Relaxed structures from a DFT study of Ta on Zr's site in ZrO2 (Pca21)

They can include metastable forms and reference structures, such as a clean host or a free molecule. Learned potentials proposed many of the starting structures, and made any amorphous part.

A periodic cell (O64TaZr31, charge +1), relaxed in HSE06:
96
Lattice="10.5722 0 0 5.2861 -10.1442 0 5.2861 0 -10.1948" pbc="T T T"
Zr 16.029 -8.959 -10.182
Zr 13.382 -6.259 -10.177
Zr 18.641 -6.264 -10.16
Zr 10.745 -3.896 -10.182
Zr 16.018 -3.88 -10.191
Zr 8.115 -1.21 -10.173
Zr 13.386 -1.19 -10.193
O 20.022 -9.923 -8.963
O 6.727 -0.139 -8.95
O 14.677 -9.98 -8.909
O 12.016 -5.247 -8.905
O 17.3 -5.236 -8.915
O 9.378 -4.903 -8.909
O 14.653 -4.9 -8.914
O 12.048 -0.153 -8.905
O 11.246 -7.967 -8.484
O 16.571 -7.926 -8.389
O 8.628 -7.255 -8.358
O 13.92 -7.275 -8.378
O 6.014 -2.856 -8.394
O 11.297 -2.861 -8.39
O 8.651 -2.2 -8.381
O 13.941 -2.174 -8.389
Zr 13.066 -8.961 -7.644
Zr 18.332 -8.933 -7.618
Zr 10.408 -6.26 -7.637
Zr 15.689 -6.255 -7.628
Zr 7.768 -3.883 -7.631
Zr 13.051 -3.872 -7.637
Zr 5.133 -1.188 -7.642
Zr 10.425 -1.187 -7.624
O 9.13 -9.974 -6.386
O 14.413 -9.966 -6.363
O 6.486 -5.24 -6.364
O 11.771 -5.237 -6.366
O 9.134 -4.903 -6.366
O 14.411 -4.898 -6.361
O 6.493 -0.168 -6.382
O 11.769 -0.163 -6.347
O 12.475 -7.92 -5.882
O 7.2 -7.935 -5.825
O 9.846 -7.284 -5.845
O 15.134 -7.277 -5.828
O 7.211 -2.867 -5.834
O 12.494 -2.857 -5.845
O 4.571 -2.2 -5.844
O 9.854 -2.203 -5.831
Zr 10.737 -8.959 -5.096
Zr 16.016 -8.953 -5.074
Zr 8.094 -6.256 -5.09
Zr 13.373 -6.259 -5.094
Zr 5.447 -3.878 -5.09
Zr 10.739 -3.884 -5.088
Zr 8.093 -1.188 -5.091
Zr 13.382 -1.187 -5.092
O 9.37 -9.969 -3.82
O 14.654 -9.977 -3.806
O 6.719 -5.253 -3.81
O 12.018 -5.245 -3.813
O 9.37 -4.904 -3.814
O 14.661 -4.902 -3.814
O 6.726 -0.17 -3.824
O 12.02 -0.18 -3.787
O 6.012 -7.941 -3.272
O 11.302 -7.933 -3.3
O 8.643 -7.281 -3.278
O 13.948 -7.283 -3.279
O 6.012 -2.871 -3.284
O 11.298 -2.869 -3.287
O 3.371 -2.217 -3.298
O 8.651 -2.204 -3.277
Zr 5.133 -6.253 -2.564
Zr 7.773 -8.955 -2.542
Zr 13.05 -8.954 -2.543
Zr 10.409 -6.261 -2.539
Zr 7.768 -3.887 -2.538
Zr 13.057 -3.892 -2.54
Zr 5.121 -1.195 -2.547
Zr 10.404 -1.2 -2.548
O 9.114 -9.996 -1.267
O 6.49 -5.275 -1.259
O 11.766 -5.241 -1.261
O 3.846 -4.969 -1.261
O 9.13 -4.905 -1.262
O 6.498 -0.177 -1.267
O 14.457 -9.926 -1.235
O 1.133 -0.114 -1.229
O 1.921 -2.854 -0.753
O 7.17 -7.993 -0.673
O 12.495 -7.928 -0.743
O 4.612 -7.394 -0.68
O 9.827 -7.3 -0.746
O 7.217 -2.875 -0.732
O 4.567 -2.232 -0.748
O 9.85 -2.198 -0.746
Ta 5.467 -8.965 -0.002

A periodic cell (O64TaZr31, net moment 1 μB), relaxed in HSE06:
96
Lattice="10.5722 0 0 5.2861 -10.1442 0 5.2861 0 -10.1948" pbc="T T T"
Ta 10.77 -8.969 -10.189
Zr 16.024 -8.962 -10.189
Zr 13.374 -6.264 -10.176
Zr 18.671 -6.28 -10.173
Zr 10.742 -3.89 -10.182
Zr 16.025 -3.888 -10.189
Zr 8.1 -1.196 -10.192
O 14.656 -9.975 -8.917
O 19.952 -9.94 -8.949
O 12.024 -5.23 -8.906
O 17.302 -5.24 -8.91
O 9.377 -4.897 -8.903
O 14.659 -4.899 -8.91
O 12.018 -0.169 -8.914
O 6.715 -0.138 -8.935
O 11.295 -7.911 -8.45
O 16.574 -7.934 -8.392
O 8.636 -7.26 -8.354
O 13.939 -7.272 -8.379
O 6.008 -2.853 -8.388
O 11.291 -2.86 -8.384
O 8.643 -2.199 -8.377
O 13.935 -2.186 -8.386
Zr 5.119 -1.176 -7.653
Zr 18.334 -8.951 -7.641
Zr 13.052 -8.946 -7.644
Zr 10.412 -6.265 -7.637
Zr 15.699 -6.257 -7.636
Zr 7.766 -3.885 -7.633
Zr 13.053 -3.873 -7.635
Zr 10.41 -1.183 -7.637
O 9.127 -9.973 -6.378
O 14.411 -9.967 -6.369
O 6.483 -5.239 -6.358
O 11.77 -5.236 -6.362
O 9.126 -4.896 -6.352
O 14.412 -4.896 -6.359
O 6.486 -0.168 -6.376
O 11.772 -0.169 -6.358
O 12.481 -7.923 -5.865
O 7.205 -7.937 -5.843
O 9.851 -7.279 -5.834
O 15.133 -7.276 -5.839
O 7.21 -2.865 -5.83
O 12.493 -2.862 -5.835
O 4.568 -2.201 -5.842
O 9.855 -2.201 -5.833
Zr 10.733 -8.957 -5.089
Zr 16.02 -8.95 -5.091
Zr 8.088 -6.263 -5.083
Zr 13.378 -6.256 -5.092
Zr 5.448 -3.878 -5.084
Zr 10.734 -3.883 -5.083
Zr 8.096 -1.186 -5.092
Zr 13.381 -1.188 -5.09
O 9.371 -9.979 -3.824
O 14.659 -9.973 -3.818
O 6.73 -5.241 -3.806
O 12.018 -5.244 -3.815
O 9.374 -4.907 -3.808
O 14.663 -4.909 -3.808
O 6.731 -0.167 -3.822
O 12.01 -0.171 -3.802
O 6.015 -7.919 -3.311
O 11.295 -7.939 -3.295
O 8.647 -7.289 -3.282
O 13.938 -7.284 -3.288
O 6.009 -2.867 -3.284
O 11.295 -2.868 -3.278
O 3.366 -2.215 -3.292
O 8.652 -2.206 -3.284
Zr 7.748 -8.957 -2.526
Zr 13.061 -8.959 -2.541
Zr 5.12 -6.27 -2.533
Zr 10.408 -6.267 -2.534
Zr 7.77 -3.883 -2.533
Zr 13.053 -3.893 -2.535
Zr 5.123 -1.189 -2.545
Zr 10.413 -1.183 -2.537
O 9.14 -9.981 -1.274
O 14.438 -9.957 -1.269
O 6.488 -5.269 -1.255
O 11.769 -5.252 -1.266
O 3.849 -4.931 -1.26
O 9.127 -4.908 -1.26
O 6.497 -0.18 -1.271
O 1.228 -0.214 -1.236
O 7.206 -7.982 -0.711
O 12.489 -7.944 -0.739
O 4.559 -7.331 -0.694
O 9.839 -7.288 -0.739
O 1.935 -2.888 -0.731
O 7.212 -2.873 -0.733
O 4.565 -2.218 -0.745
O 9.852 -2.212 -0.743
Zr 8.104 -1.181 0

A periodic cell (O64TaZr31, charge -1, net moment 2 μB), relaxed in HSE06:
96
Lattice="10.5722 0 0 5.2861 -10.1442 0 5.2861 0 -10.1948" pbc="T T T"
Ta 10.791 -8.994 -10.178
Zr 18.693 -6.283 -10.185
Zr 10.736 -3.877 -10.182
Zr 16.031 -3.892 -10.183
Zr 8.091 -1.18 -10.188
Zr 13.398 -1.172 -10.188
O 14.634 -9.971 -8.92
O 19.889 -9.936 -8.895
O 17.296 -5.252 -8.911
O 12.015 -5.243 -8.911
O 9.376 -4.898 -8.905
O 14.653 -4.9 -8.911
O 6.692 -0.23 -8.868
O 11.986 -0.187 -8.92
O 11.301 -7.935 -8.424
O 16.571 -7.945 -8.391
O 8.636 -7.257 -8.357
O 13.935 -7.283 -8.398
O 5.991 -2.883 -8.368
O 11.289 -2.87 -8.371
O 8.647 -2.212 -8.371
O 13.935 -2.203 -8.386
Zr 13.03 -8.957 -7.653
Zr 18.337 -8.967 -7.655
Zr 5.112 -1.168 -7.654
Zr 10.408 -6.272 -7.641
Zr 15.694 -6.262 -7.649
Zr 7.757 -3.891 -7.638
Zr 13.05 -3.881 -7.638
Zr 10.399 -1.185 -7.644
O 9.125 -9.974 -6.355
O 14.41 -9.973 -6.374
O 6.479 -5.247 -6.36
O 11.771 -5.24 -6.363
O 9.126 -4.898 -6.356
O 14.413 -4.899 -6.362
O 11.774 -0.176 -6.369
O 6.479 -0.17 -6.347
O 7.213 -7.937 -5.85
O 12.487 -7.928 -5.854
O 15.13 -7.28 -5.856
O 9.859 -7.278 -5.835
O 7.214 -2.869 -5.826
O 12.501 -2.867 -5.829
O 4.567 -2.206 -5.829
O 9.86 -2.2 -5.83
Zr 10.735 -8.956 -5.079
Zr 16.027 -8.949 -5.107
Zr 8.089 -6.265 -5.084
Zr 13.383 -6.26 -5.091
Zr 5.452 -3.883 -5.081
Zr 10.735 -3.882 -5.085
Zr 8.096 -1.186 -5.09
Zr 13.384 -1.187 -5.082
O 9.376 -9.982 -3.816
O 14.665 -9.966 -3.822
O 6.747 -5.224 -3.812
O 12.02 -5.241 -3.818
O 9.381 -4.9 -3.812
O 14.664 -4.907 -3.806
O 6.739 -0.166 -3.81
O 12.004 -0.161 -3.814
O 6.018 -7.9 -3.353
O 11.3 -7.937 -3.287
O 8.662 -7.286 -3.3
O 13.933 -7.286 -3.302
O 6.007 -2.856 -3.282
O 11.297 -2.862 -3.279
O 3.363 -2.207 -3.278
O 8.656 -2.202 -3.289
Zr 13.071 -8.961 -2.533
Zr 7.733 -8.944 -2.521
Zr 5.121 -6.283 -2.506
Zr 10.41 -6.263 -2.541
Zr 7.771 -3.872 -2.536
Zr 13.052 -3.888 -2.531
Zr 5.125 -1.178 -2.537
Zr 10.42 -1.168 -2.525
O 9.153 -9.959 -1.269
O 14.43 -9.985 -1.277
O 11.777 -5.254 -1.272
O 6.488 -5.226 -1.264
O 3.85 -4.891 -1.258
O 9.131 -4.902 -1.268
O 6.5 -0.175 -1.27
O 1.281 -0.257 -1.25
O 7.21 -7.91 -0.785
O 12.489 -7.95 -0.734
O 4.546 -7.271 -0.741
O 9.854 -7.275 -0.741
O 1.938 -2.897 -0.715
O 7.21 -2.858 -0.73
O 4.567 -2.197 -0.732
O 9.856 -2.22 -0.74
Zr 10.732 -8.96 -0.002
Zr 8.083 -6.26 0.001

A periodic cell (O64TaZr31, charge +1), relaxed in DD-RSH-CAM:
96
Lattice="10.5722 0 0 5.2861 -10.1442 0 5.2861 0 -10.1948" pbc="T T T"
Ta 10.752 -8.96 -10.186
Zr 16.027 -8.952 -10.167
Zr 13.378 -6.267 -10.162
Zr 10.744 -3.891 -10.165
Zr 16.014 -3.873 -10.177
Zr 8.115 -1.219 -10.156
Zr 13.383 -1.195 -10.179
Zr 18.637 -6.269 -10.144
O 20.055 -9.94 -8.962
O 14.705 -10.001 -8.901
O 12.042 -5.229 -8.896
O 17.325 -5.214 -8.908
O 9.402 -4.923 -8.901
O 14.678 -4.92 -8.907
O 6.758 -0.118 -8.947
O 12.077 -0.131 -8.898
O 11.258 -7.947 -8.508
O 16.586 -7.902 -8.411
O 8.642 -7.275 -8.378
O 13.935 -7.298 -8.399
O 6.031 -2.832 -8.416
O 11.316 -2.839 -8.412
O 8.671 -2.226 -8.401
O 13.958 -2.195 -8.411
Zr 13.069 -8.958 -7.629
Zr 18.333 -8.923 -7.6
Zr 10.409 -6.265 -7.622
Zr 15.69 -6.26 -7.613
Zr 7.769 -3.877 -7.615
Zr 13.055 -3.866 -7.622
Zr 5.137 -1.193 -7.629
Zr 10.43 -1.195 -7.607
O 9.104 -9.995 -6.382
O 14.387 -9.987 -6.356
O 6.46 -5.22 -6.355
O 11.744 -5.216 -6.358
O 9.107 -4.925 -6.359
O 14.383 -4.919 -6.353
O 6.468 -0.148 -6.375
O 11.744 -0.142 -6.338
O 12.459 -7.897 -5.906
O 9.829 -7.307 -5.867
O 7.194 -2.844 -5.856
O 12.477 -2.834 -5.867
O 4.555 -2.223 -5.868
O 9.837 -2.226 -5.854
O 7.181 -7.911 -5.845
O 15.117 -7.3 -5.85
Zr 10.735 -8.952 -5.082
Zr 16.012 -8.946 -5.058
Zr 8.091 -6.262 -5.073
Zr 13.37 -6.266 -5.078
Zr 5.443 -3.871 -5.075
Zr 10.735 -3.879 -5.073
Zr 8.091 -1.195 -5.076
Zr 13.379 -1.193 -5.077
O 9.396 -9.99 -3.815
O 14.678 -9.997 -3.801
O 6.744 -5.233 -3.8
O 12.045 -5.224 -3.807
O 9.395 -4.924 -3.806
O 14.686 -4.923 -3.806
O 12.045 -0.16 -3.779
O 6.752 -0.149 -3.818
O 6.028 -7.918 -3.291
O 11.318 -7.91 -3.324
O 8.66 -7.304 -3.3
O 13.964 -7.305 -3.3
O 6.029 -2.848 -3.307
O 11.314 -2.846 -3.31
O 3.388 -2.24 -3.321
O 8.669 -2.227 -3.3
Zr 7.776 -8.949 -2.526
Zr 13.052 -8.948 -2.529
Zr 5.137 -6.257 -2.549
Zr 10.413 -6.266 -2.524
Zr 7.771 -3.881 -2.523
Zr 13.059 -3.885 -2.525
Zr 5.123 -1.202 -2.532
Zr 10.405 -1.205 -2.535
O 9.088 -10.019 -1.262
O 11.74 -5.219 -1.254
O 3.819 -4.99 -1.257
O 9.103 -4.926 -1.254
O 6.471 -0.156 -1.259
O 14.424 -9.949 -1.23
O 6.465 -5.255 -1.25
O 1.106 -0.093 -1.222
O 12.479 -7.905 -0.765
O 9.812 -7.322 -0.768
O 7.201 -2.852 -0.754
O 1.905 -2.831 -0.775
O 4.551 -2.257 -0.77
O 9.833 -2.22 -0.769
O 7.159 -7.976 -0.694
O 4.602 -7.417 -0.702

A periodic cell (O64TaZr31, net moment 1 μB), relaxed in DD-RSH-CAM:
96
Lattice="10.5722 0 0 5.2861 -10.1442 0 5.2861 0 -10.1948" pbc="T T T"
Ta 10.768 -8.964 -10.179
Zr 16.021 -8.955 -10.174
Zr 13.369 -6.27 -10.162
Zr 18.666 -6.284 -10.157
Zr 10.738 -3.883 -10.167
Zr 16.02 -3.881 -10.174
Zr 8.094 -1.201 -10.178
Zr 13.385 -1.188 -10.181
O 14.682 -9.995 -8.911
O 19.975 -9.967 -8.948
O 12.049 -5.208 -8.9
O 17.327 -5.219 -8.902
O 9.402 -4.916 -8.895
O 14.685 -4.92 -8.902
O 6.742 -0.116 -8.927
O 12.043 -0.148 -8.907
O 11.314 -7.883 -8.471
O 16.59 -7.91 -8.414
O 8.65 -7.281 -8.373
O 13.956 -7.294 -8.402
O 6.024 -2.829 -8.411
O 11.306 -2.838 -8.405
O 8.659 -2.221 -8.4
O 13.949 -2.21 -8.409
Zr 13.055 -8.939 -7.63
Zr 18.335 -8.944 -7.626
Zr 10.415 -6.272 -7.624
Zr 15.701 -6.263 -7.62
Zr 7.769 -3.877 -7.617
Zr 13.056 -3.866 -7.62
Zr 5.12 -1.182 -7.64
Zr 10.412 -1.188 -7.622
O 9.101 -9.993 -6.373
O 14.384 -9.987 -6.363
O 6.457 -5.218 -6.351
O 11.745 -5.216 -6.355
O 14.386 -4.917 -6.351
O 6.459 -0.147 -6.369
O 9.101 -4.916 -6.345
O 11.746 -0.149 -6.35
O 7.189 -7.914 -5.862
O 12.466 -7.9 -5.886
O 9.835 -7.302 -5.856
O 15.118 -7.299 -5.859
O 7.194 -2.843 -5.851
O 12.477 -2.839 -5.858
O 4.552 -2.224 -5.865
O 9.839 -2.224 -5.856
Zr 10.732 -8.951 -5.075
Zr 16.016 -8.944 -5.075
Zr 8.086 -6.269 -5.069
Zr 13.376 -6.263 -5.075
Zr 5.445 -3.872 -5.07
Zr 10.731 -3.877 -5.069
Zr 8.094 -1.193 -5.077
Zr 13.378 -1.196 -5.077
O 9.399 -10.002 -3.819
O 14.685 -9.995 -3.813
O 6.756 -5.222 -3.798
O 12.044 -5.224 -3.808
O 9.4 -4.928 -3.801
O 14.691 -4.931 -3.799
O 12.037 -0.152 -3.795
O 6.758 -0.148 -3.815
O 6.028 -7.903 -3.323
O 11.312 -7.916 -3.317
O 8.665 -7.312 -3.307
O 13.955 -7.307 -3.306
O 6.025 -2.845 -3.307
O 11.311 -2.846 -3.302
O 3.382 -2.237 -3.315
O 8.669 -2.231 -3.308
Zr 13.064 -8.954 -2.526
Zr 7.754 -8.95 -2.512
Zr 5.123 -6.278 -2.513
Zr 10.411 -6.273 -2.519
Zr 7.773 -3.876 -2.519
Zr 13.056 -3.886 -2.521
Zr 5.126 -1.197 -2.529
Zr 10.416 -1.19 -2.523
O 9.114 -10.002 -1.269
O 14.411 -9.984 -1.266
O 11.743 -5.23 -1.258
O 3.821 -4.951 -1.254
O 9.1 -4.929 -1.253
O 6.471 -0.159 -1.263
O 6.462 -5.246 -1.246
O 1.204 -0.2 -1.225
O 12.475 -7.922 -0.762
O 9.825 -7.311 -0.761
O 1.918 -2.866 -0.753
O 7.194 -2.85 -0.757
O 4.548 -2.24 -0.766
O 9.835 -2.234 -0.765
O 7.193 -7.954 -0.739
O 4.55 -7.34 -0.7

A periodic cell (O64TaZr31, charge -1, net moment 2 μB), relaxed in DD-RSH-CAM:
96
Lattice="10.5722 0 0 5.2861 -10.1442 0 5.2861 0 -10.1948" pbc="T T T"
Ta 10.779 -8.982 -10.166
Zr 16.013 -8.955 -10.183
Zr 13.368 -6.264 -10.179
Zr 18.686 -6.286 -10.172
Zr 10.729 -3.868 -10.168
Zr 16.027 -3.887 -10.167
Zr 8.081 -1.184 -10.179
Zr 13.391 -1.181 -10.172
O 14.654 -9.991 -8.915
O 19.902 -9.968 -8.876
O 12.042 -5.22 -8.906
O 17.322 -5.23 -8.902
O 9.402 -4.918 -8.898
O 14.68 -4.922 -8.902
O 6.715 -0.214 -8.856
O 12.008 -0.168 -8.913
O 11.322 -7.908 -8.426
O 16.588 -7.924 -8.415
O 8.651 -7.278 -8.377
O 13.95 -7.306 -8.42
O 6.006 -2.861 -8.391
O 11.303 -2.848 -8.393
O 8.66 -2.234 -8.397
O 13.951 -2.228 -8.407
Zr 13.033 -8.952 -7.636
Zr 18.34 -8.965 -7.642
Zr 10.412 -6.277 -7.624
Zr 15.699 -6.269 -7.634
Zr 7.761 -3.883 -7.623
Zr 13.053 -3.875 -7.623
Zr 5.117 -1.174 -7.639
Zr 10.398 -1.191 -7.632
O 14.383 -9.995 -6.366
O 6.453 -5.226 -6.353
O 11.746 -5.22 -6.355
O 14.386 -4.921 -6.355
O 11.746 -0.157 -6.363
O 9.1 -9.994 -6.346
O 9.098 -4.918 -6.348
O 6.453 -0.15 -6.336
O 7.199 -7.915 -5.871
O 12.475 -7.907 -5.872
O 9.845 -7.3 -5.854
O 15.118 -7.302 -5.876
O 12.485 -2.845 -5.851
O 4.553 -2.23 -5.851
O 9.844 -2.223 -5.854
O 7.2 -2.846 -5.848
Zr 10.734 -8.95 -5.063
Zr 16.026 -8.944 -5.092
Zr 8.087 -6.271 -5.07
Zr 13.382 -6.267 -5.075
Zr 5.449 -3.877 -5.067
Zr 10.731 -3.877 -5.072
Zr 8.094 -1.193 -5.074
Zr 13.383 -1.194 -5.069
O 9.407 -10.006 -3.81
O 14.695 -9.988 -3.815
O 6.777 -5.203 -3.808
O 12.048 -5.221 -3.811
O 9.41 -4.921 -3.804
O 14.691 -4.927 -3.799
O 6.768 -0.147 -3.802
O 12.033 -0.141 -3.811
O 6.034 -7.883 -3.364
O 11.315 -7.914 -3.308
O 8.679 -7.308 -3.322
O 13.951 -7.311 -3.323
O 6.023 -2.835 -3.305
O 11.313 -2.841 -3.304
O 3.38 -2.229 -3.3
O 8.672 -2.227 -3.312
Zr 13.073 -8.956 -2.52
Zr 7.745 -8.94 -2.511
Zr 5.121 -6.288 -2.491
Zr 10.413 -6.269 -2.526
Zr 7.774 -3.866 -2.521
Zr 13.055 -3.881 -2.517
Zr 5.131 -1.185 -2.521
Zr 10.428 -1.177 -2.513
O 9.128 -9.977 -1.262
O 14.4 -10.018 -1.279
O 6.46 -5.206 -1.255
O 11.748 -5.231 -1.266
O 3.822 -4.905 -1.251
O 9.103 -4.922 -1.261
O 1.267 -0.239 -1.252
O 6.474 -0.153 -1.26
O 7.196 -7.88 -0.815
O 12.474 -7.929 -0.757
O 4.521 -7.27 -0.764
O 9.839 -7.296 -0.763
O 7.193 -2.837 -0.753
O 4.549 -2.216 -0.754
O 9.842 -2.24 -0.761
O 1.921 -2.875 -0.737
